Crystal record: AgCoNbO4 (P4322)

The starting structure is that of LiCoNbO4 (P4322), with Li replaced by Ag.

Method
VASP relaxed the atoms and the lattice in PBE+U, with PBE PAW potentials (O, Co, Nb_pv, Ag), a 520 eV cutoff, Gaussian smearing of 0.05 eV, U = 3.32 eV on Co d and 4×4×3 k-points along the computed cell's own vectors. r2SCAN was run once at that geometry, with no U, from the same starting spins. The spins are collinear and spin–orbit coupling is left out, so no moment has an orbital part. An atom's moment is the part within a sphere round it, so the atoms' moments needn't add up to the cell's. In a test, such moments on V to Ni lay typically 0.2 to 0.4 μB from measured ordered moments. In a test, a search of spin orders like the one below ended with antiparallel spins for three in four known antiferromagnets, and with parallel ones for seven in eight ferromagnets.

Computing times, on virtual CPUs of a shared Intel Xeon server
Method | k-points | Work | Runs | Total CPU time
PBE+U (VASP) | 4×4×3 | 1 cell of 28 atoms, relaxed | 5 | 5.7 h
r2SCAN (VASP) | 4×4×3 | 1 cell of 28 atoms, fixed geometry | 1 | 77 min
A total includes any relaxation, mostly from another method's geometry, and further runs for band edges, spin states, other properties or references, whose cells and meshes can differ.

The PBE+U formation energy is against the pure elements, each relaxed by the same method but with no U on Co. It includes the fitted corrections of Wang et al. (2021) that the Materials Project uses: −0.687 eV for each O and −1.638 eV for each Co. In a test on known compounds, such values lay typically 0.05 eV per atom from measured enthalpies, and over 0.18 in one case of ten. It doesn't show whether the crystal is stable against other compounds.

Structure
The crystal is tetragonal (P4322). Its 28-atom cell in extended XYZ format, in Å:
28
Lattice="6.465 0 0 0 6.465 0 0 0 8.7098" pbc="T T T"
O 1.927 6.382 0.395
O 4.538 6.382 8.315
O 0.083 4.538 6.137
O 6.382 4.538 2.573
O 0.083 1.927 6.927
O 6.382 1.927 1.782
O 1.927 0.083 3.96
O 4.538 0.083 4.75
O 3.106 4.625 6.704
O 3.359 4.625 2.006
O 1.84 3.359 8.538
O 4.625 3.359 0.171
O 1.84 3.106 4.526
O 4.625 3.106 4.183
O 3.359 1.84 2.349
O 3.106 1.84 6.361
Co 1.776 1.776 1.089
Co 4.689 1.776 7.621
Co 1.776 4.689 3.266
Co 4.689 4.689 5.444
Nb 3.233 5.036 0
Nb 1.429 3.233 6.532
Nb 5.036 3.233 2.177
Nb 3.233 1.429 4.355
Ag 1.284 0 6.532
Ag 5.181 0 2.177
Ag 0 5.181 0
Ag 0 1.284 4.355

Spin moments in μB, in the same order of atoms:
PBE+U: 0.02 −0.02 0.02 −0.02 −0.02 0.02 −0.02 0.02 0.03 −0.03 0.03 −0.03 −0.03 0.03 0.03 −0.03 2.70 −2.70 −2.70 2.70 0.00 0.00 0.00 0.00 0.00 0.00 0.00 0.00
r2SCAN: 0.04 −0.04 0.04 −0.04 −0.04 0.04 −0.04 0.04 0.04 −0.04 0.04 −0.04 −0.04 0.04 0.04 −0.04 2.65 −2.65 −2.65 2.65 0.00 0.00 0.00 0.00 0.00 0.00 0.00 0.00

Results
Net spin moment of the 28-atom cell: PBE+U gives 0.00 μB, r2SCAN gives 0.00 μB
Formation energy: PBE+U gives −1.897 eV/atom
Volume: PBE+U gives 13.00 Å³ per atom

In PBE+U the state given has antiparallel spins that cancel, and a gap at the computed k-points. Its spins started with sizes of 4 μB on Co. The crystal was first relaxed from a start with parallel spins, and two other patterns of signs were then tried at that geometry. The lower lay 3 meV per atom of Co below the first state, so it was relaxed in its turn and is the one given. The first had parallel spins, with a net moment of 12.00 μB for this cell. So small a difference leaves the true order open. The relaxation kept the symmetry of the atoms and their starting spins. Any distortions of under 0.02 Å were then averaged out.